Relaxed structures: ZrTiO4

Films of ZrTiO4 with (100) faces were cut to different thicknesses. Each has the bulk's composition, and bare surfaces. Indices refer to the conventional cell of the ordered crystal (Pmn21). The in-plane lattice was held at the bulk's, and all atoms relaxed.

The (100) surface of ZrTiO4 (Pmn21), 3.9 Å film, relaxed in PBE (Quantum ESPRESSO):
12
Lattice="6.2813 0 0 0 9.3558 0 0 0 14.9665" pbc="T T F"
O 4.708 8.987 6.247
O 1.566 5.193 6.336
O 3.226 2.302 6.675
O 6.242 2.271 6.675
Ti 4.724 1.316 6.984
Zr 1.584 3.321 7.007
Ti 1.557 5.994 7.983
Zr 4.698 7.998 7.959
O 0.039 6.949 8.291
O 3.055 6.98 8.292
O 4.715 0.515 8.631
O 1.574 4.309 8.719

The (100) surface of ZrTiO4 (Pmn21), 5.9 Å film, relaxed in PBE (Quantum ESPRESSO):
18
Lattice="6.2813 0 0 0 9.3558 0 0 0 16.933" pbc="T T F"
O 3.22 2.292 5.874
O 6.174 2.318 5.875
Ti 4.702 1.707 6.741
Zr 1.561 2.974 6.678
O 4.719 9.252 6.893
O 1.578 4.919 6.987
O 1.552 2.173 8.466
O 4.692 2.387 8.466
Ti 1.6 5.986 8.466
O 0.113 7.023 8.466
O 3.127 6.962 8.466
Zr 4.741 8.069 8.466
O 1.578 4.919 9.946
O 4.719 9.252 10.04
Ti 4.702 1.707 10.192
Zr 1.561 2.974 10.255
O 3.22 2.292 11.059
O 6.174 2.318 11.058

The (100) surface of ZrTiO4 (Pmn21), 7.9 Å film, relaxed in PBE (Quantum ESPRESSO):
24
Lattice="6.2813 0 0 0 9.3558 0 0 0 18.8995" pbc="T T F"
O 3.22 2.297 6.318
O 6.222 2.285 6.318
O 4.711 8.964 6.402
O 1.569 5.264 6.509
Zr 1.577 3.308 6.707
Ti 4.717 1.366 6.805
O 0.063 6.954 8.244
O 3.073 6.955 8.244
Zr 4.709 8.075 8.221
Ti 1.569 5.929 8.253
O 4.716 0.925 8.594
O 1.576 3.812 8.61
O 1.566 5.603 10.305
O 4.706 8.49 10.29
Ti 4.713 1.251 10.647
O 3.208 2.277 10.656
O 6.218 2.277 10.656
Zr 1.572 3.397 10.678
Ti 1.564 6.044 12.094
Zr 4.704 7.986 12.193
O 4.713 0.586 12.39
O 1.571 4.286 12.498
O 0.059 6.963 12.581
O 3.061 6.975 12.582
